Computed properties of FeIr2 (C2/m)

The starting structure is a calculated one from the Alexandria database (agm003197261).

How was it computed?
The geometry is from PBEsol (420 eV cutoff) under symmetry constraints. Single-point runs followed with the hybrid HSE06. Values from the machine-learned potential MACE-MPA-0 follow a separate relaxation.

Computing times, on virtual CPUs of a shared Intel Xeon server
Method | k-points | One run
PBEsol | 14×14×6 | 90 s on 4 CPUs
r2SCAN | 14×14×6 | 64 s on 4 CPUs
HSE06 | 13×13×6 | 3.9 min on 16 CPUs
HSE12s | 13×13×6 | 3 min on 16 CPUs
MACE-MPA-0 | n/a | under 1 s on 1 CPU
PBEsol+DMFT (w2dynamics) | 14×14×6 | not given
One run is the wall time to compute the 6-atom cell from scratch, at fixed geometry with those k-points, plus any analysis of its bands, orbitals and charges, which differs between methods. DMFT's k-points and times are for primitive cells, which can have fewer atoms, and one run covers its bands and all the iterations of its loop.

HSE06 tends to make a metal's bands too wide and its moments too large, so a GGA is often nearer to measurement. The density of states is a broadened average over interpolated bands, and can be 20% or more from the value at the Fermi level itself. Bulk FeIr2 was computed with parallel spins. At its relaxed geometry under PBEsol, the lower of two antiparallel starts ends about 30 meV per magnetic atom lower, so the moment, gap and stability given are not the ground state's.

Where are the atoms?
The crystal is monoclinic (C2/m). Its primitive cell in fractional coordinates:
a, b, c = 2.684, 5.004, 6.244 Å; α, β, γ = 104.16°, 90°, 105.56°
Fe 0.971 0.9421 0.6927
Fe 0.029 0.0579 0.3073
Ir 0.6876 0.3752 0.632
Ir 0.3124 0.6248 0.368
Ir 0.6367 0.2734 0.0291
Ir 0.3633 0.7266 0.9709

What does the calculation predict?
Property | PBEsol | HSE06 | MACE-MPA-0
Formation energy (eV/atom) | −0.033 | n/a | −0.043
Spin moment per atom (μB) | 0.65 | 1.26 | n/a
Volume per atom (Å³) | 13.02 | n/a | 13.64
Bulk modulus (GPa) | 287 | n/a | 255
Density of states at E_F (states/eV per atom) | 1.14 | 0.60 | n/a
Shear modulus (GPa) | 161 | n/a | 140

It has no band gap in PBEsol, and the states at the Fermi level are mainly Ir d and Fe d. It has none in HSE06 or HSE12s either. Dynamical mean-field theory (PBEsol+DMFT in w2dynamics; U = 6.6 eV and J = 0.82 eV on Fe d) describes the paramagnet at 600 K. Such results depend on U and J. The paramagnet is a metal whose quasiparticles are damped, so its mass enhancement is rough. It has a mass enhancement of 1.9 and unscreened d moments of up to 1.1 μB.

What is known of its stability?
At 0 K, PBEsol finds no imaginary vibration at the zone centre.